Relaxed structures: Bi2Ge3O9

In Bi2Ge3O9, one Bi atom in 4 was replaced by Mn, Ag or W. All runs used one cell of 28 atoms, in which the atoms and the lattice relaxed.

Mn substituting for Bi in Bi2Ge3O9 (P63/m), 1 in 4, spin-polarized, relaxed in HSE06:
28
Lattice="7.2414 0.0714 0.15 -3.5594 5.9289 -0.281 0.2199 -0.3557 9.961" pbc="T T T"
O 2.828 0.114 0.879
O 5.662 1.885 0.964
O 2.945 2.793 1.517
O 2.202 5.413 2.22
O -2.279 4.566 2.321
Ge 1.956 0.259 2.416
Ge 6.122 1.198 2.481
O 0.624 1.395 2.483
Ge 3.301 4.093 2.582
O 3.021 0.423 3.77
O 5.519 2.017 3.897
O 2.857 3.539 4.175
Bi 0.181 3.674 4.665
Bi 3.77 1.873 5.129
O 1.095 2.206 5.898
O 0.898 5.247 5.921
O -1.523 3.645 5.97
O 3.294 4.146 7.23
Ge 1.998 5.316 7.242
Ge -2.24 4.426 7.331
Ge 0.555 1.587 7.432
O 6.156 1.044 7.474
O 1.636 0.223 7.755
O 0.757 2.715 8.725
O 1.224 5.32 8.804
O -1.829 3.704 8.875
Mn -0.086 4.147 9.46
Bi 4.134 1.601 9.833

Mn substituting for Bi in Bi2Ge3O9 (P63/m), 1 in 4, spin-polarized, relaxed in PBEsol:
28
Lattice="7.1387 0.0801 0.114 -3.4999 5.7947 -0.2357 0.1676 -0.3033 9.9391" pbc="T T T"
O 2.763 0.119 0.84
O 5.669 1.967 0.894
O 2.939 2.597 1.659
O 2.143 5.301 2.112
Ge 1.964 0.339 2.422
Ge 6.01 1.234 2.437
O -2.213 4.483 2.371
O 0.613 1.47 2.574
Ge 3.26 4.017 2.614
O 3.039 0.37 3.797
O 5.421 2.045 3.879
O 2.739 3.576 4.233
Bi 0.133 3.628 4.545
Bi 3.687 1.881 5.212
O 1.079 2.112 5.782
O -1.583 3.502 5.925
O 0.712 5.149 6.013
O 3.192 3.999 7.213
Ge 0.501 1.591 7.345
Ge -2.225 4.324 7.312
Ge 1.893 5.184 7.274
O 5.979 1.07 7.401
O 1.609 0.251 7.748
O 0.767 2.769 8.6
O -1.842 3.612 8.888
O 1.237 5.269 8.912
Mn -0.123 4.096 9.466
Bi 4.026 1.649 9.784

Mn substituting for Bi in Bi2Ge3O9 (P63/m), 1 in 4, spin-polarized, relaxed in r2SCAN:
28
Lattice="7.1649 0.0736 0.1056 -3.5188 5.8722 -0.2321 0.1582 -0.3109 9.8541" pbc="T T T"
O 2.785 0.12 0.851
O 5.616 1.95 0.896
O 2.887 2.732 1.52
O 2.135 5.373 2.141
O -2.258 4.531 2.343
Ge 1.93 0.292 2.394
Ge 6.017 1.219 2.412
O 0.595 1.426 2.493
Ge 3.242 4.064 2.553
O 2.993 0.408 3.757
O 5.432 2.026 3.844
O 2.769 3.56 4.155
Bi 0.138 3.675 4.536
Bi 3.7 1.888 5.144
O 1.062 2.189 5.787
O -1.566 3.602 5.89
O 0.786 5.219 5.907
O 3.217 4.103 7.154
Ge 1.923 5.276 7.197
O 6.034 1.071 7.35
Ge 0.516 1.607 7.332
Ge -2.233 4.402 7.266
O 1.612 0.25 7.668
O 0.765 2.732 8.625
O -1.844 3.67 8.816
O 1.209 5.313 8.792
Mn -0.109 4.124 9.426
Bi 4 1.657 9.66

Mn substituting for Bi in Bi2Ge3O9 (P63/m), 1 in 4, spin-polarized, relaxed in r2SCAN+rVV10:
28
Lattice="7.0947 0.0658 0.0747 -3.4896 5.8248 -0.1986 0.1156 -0.2807 9.7593" pbc="T T T"
O 2.75 0.122 0.825
O 5.556 1.972 0.848
O 2.837 2.673 1.511
O 2.07 5.32 2.08
O -2.246 4.501 2.335
Ge 1.905 0.318 2.366
Ge 5.919 1.214 2.358
O 0.565 1.438 2.488
Ge 3.188 4.025 2.521
O 2.957 0.401 3.737
O 5.346 2.012 3.797
O 2.709 3.56 4.13
Bi 0.103 3.671 4.444
Bi 3.637 1.888 5.141
O 1.03 2.186 5.712
O -1.593 3.582 5.817
O 0.708 5.184 5.88
O 3.155 4.066 7.091
Ge 1.863 5.237 7.149
Ge -2.223 4.385 7.206
O 5.939 1.082 7.251
Ge 0.491 1.622 7.26
O 1.599 0.273 7.593
O 0.769 2.727 8.564
O -1.844 3.643 8.749
O 1.185 5.295 8.759
Mn -0.123 4.091 9.395
Bi 3.891 1.674 9.517

Ag substituting for Bi in Bi2Ge3O9 (P63/m), 1 in 4, spin-polarized, relaxed in HSE06:
{"group": "P3", "cell": {"a": 6.992, "c": 10.142}, "sites": [["Ag", "1b", "1/3", "2/3", 0.9966], ["Bi", "1b", "1/3", "2/3", 0.4779], ["Bi", "1c", "2/3", "1/3", 0.5166], ["Bi", "1c", "2/3", "1/3", 0.9919], ["Ge", "3d", 0.0721, 0.782, 0.747], ["Ge", "3d", 0.2878, 0.0634, 0.2512], ["O", "3d", 0.0568, 0.7953, 0.2539], ["O", "3d", 0.0691, 0.6526, 0.8957], ["O", "3d", 0.0808, 0.6498, 0.6056], ["O", "3d", 0.2651, 0.0645, 0.7475], ["O", "3d", 0.4267, 0.0741, 0.3957], ["O", "3d", 0.4284, 0.069, 0.1091]]}

Ag substituting for Bi in Bi2Ge3O9 (P63/m), 1 in 4, spin-polarized, relaxed in PBEsol:
{"group": "P3", "cell": {"a": 6.857, "c": 10.131}, "sites": [["Ag", "1b", "1/3", "2/3", 0.0075], ["Bi", "1b", "1/3", "2/3", 0.4693], ["Bi", "1c", "2/3", "1/3", 0.5258], ["Bi", "1c", "2/3", "1/3", 0.9806], ["Ge", "3d", 0.0716, 0.7761, 0.749], ["Ge", "3d", 0.2919, 0.0614, 0.2497], ["O", "3d", 0.0557, 0.7854, 0.2526], ["O", "3d", 0.0608, 0.6436, 0.8994], ["O", "3d", 0.0716, 0.6396, 0.6044], ["O", "3d", 0.2751, 0.0647, 0.7477], ["O", "3d", 0.4274, 0.066, 0.3969], ["O", "3d", 0.4304, 0.0561, 0.1059]]}

Ag substituting for Bi in Bi2Ge3O9 (P63/m), 1 in 4, spin-polarized, relaxed in r2SCAN:
{"group": "P3", "cell": {"a": 6.911, "c": 10.044}, "sites": [["Ag", "1b", "1/3", "2/3", 0.0088], ["Bi", "1b", "1/3", "2/3", 0.4698], ["Bi", "1c", "2/3", "1/3", 0.5251], ["Bi", "1c", "2/3", "1/3", 0.9821], ["Ge", "3d", 0.0744, 0.7805, 0.7482], ["Ge", "3d", 0.2909, 0.0643, 0.25], ["O", "3d", 0.0578, 0.7914, 0.252], ["O", "3d", 0.0665, 0.6494, 0.8987], ["O", "3d", 0.0781, 0.6465, 0.604], ["O", "3d", 0.2706, 0.0665, 0.7478], ["O", "3d", 0.4268, 0.072, 0.3973], ["O", "3d", 0.4308, 0.0626, 0.1067]]}

Ag substituting for Bi in Bi2Ge3O9 (P63/m), 1 in 4, spin-polarized, relaxed in r2SCAN+rVV10:
{"group": "P3", "cell": {"a": 6.858, "c": 9.96}, "sites": [["Ag", "1b", "1/3", "2/3", 0.014], ["Bi", "1b", "1/3", "2/3", 0.4645], ["Bi", "1c", "2/3", "1/3", 0.5303], ["Bi", "1c", "2/3", "1/3", 0.9772], ["Ge", "3d", 0.0772, 0.7809, 0.7482], ["Ge", "3d", 0.2928, 0.066, 0.2498], ["O", "3d", 0.0593, 0.79, 0.2514], ["O", "3d", 0.0674, 0.6491, 0.9001], ["O", "3d", 0.0783, 0.6458, 0.6026], ["O", "3d", 0.2739, 0.069, 0.7481], ["O", "3d", 0.4268, 0.072, 0.3989], ["O", "3d", 0.4324, 0.0613, 0.1055]]}

W substituting for Bi in Bi2Ge3O9 (P63/m), 1 in 4, spin-polarized, relaxed in HSE06:
{"group": "P3", "cell": {"a": 6.899, "c": 10.038}, "sites": [["Bi", "1b", "1/3", "2/3", 0.4787], ["Bi", "1c", "2/3", "1/3", 0.5175], ["Bi", "1c", "2/3", "1/3", 0.9817], ["Ge", "3d", 0.0745, 0.7813, 0.7534], ["Ge", "3d", 0.2871, 0.0525, 0.2456], ["O", "3d", 0.0472, 0.7864, 0.2472], ["O", "3d", 0.0772, 0.6449, 0.6095], ["O", "3d", 0.0844, 0.6647, 0.9044], ["O", "3d", 0.2704, 0.0674, 0.7516], ["O", "3d", 0.4249, 0.0474, 0.1009], ["O", "3d", 0.4269, 0.0684, 0.3925], ["W", "1b", "1/3", "2/3", 0.0068]]}

W substituting for Bi in Bi2Ge3O9 (P63/m), 1 in 4, spin-polarized, relaxed in PBEsol:
{"group": "P3", "cell": {"a": 6.794, "c": 10.07}, "sites": [["Bi", "1b", "1/3", "2/3", 0.469], ["Bi", "1c", "2/3", "1/3", 0.5247], ["Bi", "1c", "2/3", "1/3", 0.9753], ["Ge", "3d", 0.0778, 0.7794, 0.7532], ["Ge", "3d", 0.2876, 0.0438, 0.245], ["O", "3d", 0.04, 0.7738, 0.2478], ["O", "3d", 0.0706, 0.6383, 0.6076], ["O", "3d", 0.0848, 0.6593, 0.9061], ["O", "3d", 0.2816, 0.0717, 0.7549], ["O", "3d", 0.4174, 0.0267, 0.0972], ["O", "3d", 0.4258, 0.0586, 0.3941], ["W", "1b", "1/3", "2/3", 0.0137]]}

W substituting for Bi in Bi2Ge3O9 (P63/m), 1 in 4, spin-polarized, relaxed in r2SCAN:
{"group": "P3", "cell": {"a": 6.867, "c": 9.954}, "sites": [["Bi", "1b", "1/3", "2/3", 0.4703], ["Bi", "1c", "2/3", "1/3", 0.525], ["Bi", "1c", "2/3", "1/3", 0.9764], ["Ge", "3d", 0.0774, 0.7821, 0.7524], ["Ge", "3d", 0.2885, 0.0537, 0.2462], ["O", "3d", 0.0483, 0.7844, 0.2484], ["O", "3d", 0.0765, 0.6431, 0.6075], ["O", "3d", 0.0848, 0.6656, 0.9059], ["O", "3d", 0.2744, 0.0701, 0.751], ["O", "3d", 0.4243, 0.0447, 0.0996], ["O", "3d", 0.4271, 0.0673, 0.3947], ["W", "1b", "1/3", "2/3", 0.0113]]}

W substituting for Bi in Bi2Ge3O9 (P63/m), 1 in 4, spin-polarized, relaxed in r2SCAN+rVV10:
{"group": "P3", "cell": {"a": 6.821, "c": 9.885}, "sites": [["Bi", "1b", "1/3", "2/3", 0.4652], ["Bi", "1c", "2/3", "1/3", 0.5302], ["Bi", "1c", "2/3", "1/3", 0.9727], ["Ge", "3d", 0.0796, 0.7825, 0.7518], ["Ge", "3d", 0.2902, 0.0553, 0.2465], ["O", "3d", 0.0497, 0.7832, 0.2487], ["O", "3d", 0.0769, 0.6422, 0.606], ["O", "3d", 0.085, 0.6663, 0.9069], ["O", "3d", 0.2774, 0.0722, 0.7504], ["O", "3d", 0.4248, 0.0435, 0.0989], ["O", "3d", 0.4275, 0.0677, 0.3964], ["W", "1b", "1/3", "2/3", 0.0148]]}
